Relaxed structures: Ga3InN4

Films of Ga3InN4 with (010) faces were cut to different thicknesses. Each has the bulk's composition, and bare surfaces. Indices refer to the conventional cell of the ordered crystal (Cm). The in-plane lattice was held at the bulk's, and all atoms relaxed.

The (010) surface of Ga3InN4 (Cm), 5.0 Å film, relaxed in PBE:
24
Lattice="10.7884 0 0 -0.0274 5.7417 0 0 0 16.3023" pbc="T T F"
N 6.171 0.937 6.368
N 0.763 1.066 6.475
N 8.651 4.691 6.483
In 10.709 4.875 6.508
N 3.41 4.85 6.563
Ga 7.982 0.684 6.717
Ga 2.587 0.789 6.733
Ga 5.271 5.048 6.692
Ga 0.065 1.895 8.151
N 8.793 1.872 8.151
N 3.309 1.963 8.151
In 5.453 1.975 8.151
N 0.769 3.717 8.151
Ga 2.734 3.834 8.151
Ga 8.113 3.778 8.151
N 6.114 3.988 8.151
Ga 7.982 0.684 9.585
Ga 2.587 0.789 9.57
Ga 5.271 5.048 9.61
N 3.41 4.85 9.739
N 0.763 1.066 9.827
N 8.651 4.691 9.819
In 10.709 4.875 9.795
N 6.171 0.937 9.935

The (010) surface of Ga3InN4 (Cm), 6.6 Å film, relaxed in PBE:
32
Lattice="10.7884 0 0 -0.0274 5.7417 0 0 0 17.9534" pbc="T T F"
N 6.153 0.897 6.366
N 8.641 4.743 6.446
N 0.781 1.058 6.475
In 10.7 4.889 6.492
Ga 7.971 0.722 6.741
N 3.419 4.848 6.68
Ga 5.277 5.021 6.789
Ga 2.573 0.766 6.868
Ga 0.03 1.928 8.047
Ga 8.086 3.803 8.035
In 5.423 1.941 8.078
N 8.779 1.912 8.076
N 0.754 3.737 8.088
Ga 2.713 3.794 8.142
N 3.289 1.924 8.232
N 6.106 3.951 8.176
N 8.67 4.794 9.721
Ga 8.121 0.923 9.811
N 0.725 1.08 9.777
Ga 2.706 0.932 9.918
N 6.162 0.866 9.865
In 0.015 4.812 9.876
N 3.371 4.783 9.878
Ga 5.41 4.799 9.907
Ga 7.954 3.637 11.085
Ga 10.685 2.15 11.164
Ga 2.563 3.593 11.212
N 8.827 1.978 11.273
N 3.261 1.872 11.508
In 5.319 2.019 11.461
N 6.162 3.929 11.479
N 0.745 3.768 11.588

The (010) surface of Ga3InN4 (Cm), 8.3 Å film, relaxed in PBE:
40
Lattice="10.7884 0 0 -0.0274 5.7417 0 0 0 19.6045" pbc="T T F"
N 6.17 0.912 6.33
N 0.756 1.046 6.488
N 8.631 4.723 6.516
In 10.685 4.872 6.482
N 3.421 4.86 6.629
Ga 5.28 5.039 6.742
Ga 7.967 0.707 6.779
Ga 2.563 0.77 6.817
In 5.422 1.953 8.045
Ga 0.032 1.901 8.096
N 8.779 1.898 8.145
N 0.761 3.709 8.063
Ga 2.721 3.826 8.134
Ga 8.08 3.798 8.128
N 3.283 1.947 8.179
N 6.094 3.964 8.153
N 6.163 0.902 9.802
Ga 8.128 0.911 9.802
Ga 2.678 0.974 9.802
N 0.687 1.07 9.802
N 8.646 4.733 9.802
In 0.013 4.752 9.802
N 3.345 4.805 9.802
Ga 5.388 4.835 9.802
N 3.283 1.947 11.425
Ga 0.032 1.901 11.508
N 8.779 1.898 11.46
N 0.761 3.709 11.542
Ga 2.721 3.826 11.471
Ga 8.08 3.798 11.476
N 6.094 3.964 11.451
In 5.422 1.953 11.559
Ga 7.967 0.707 12.826
Ga 2.563 0.77 12.788
Ga 5.28 5.039 12.863
N 3.421 4.86 12.975
N 0.756 1.046 13.117
N 8.631 4.723 13.089
In 10.685 4.872 13.122
N 6.17 0.912 13.275
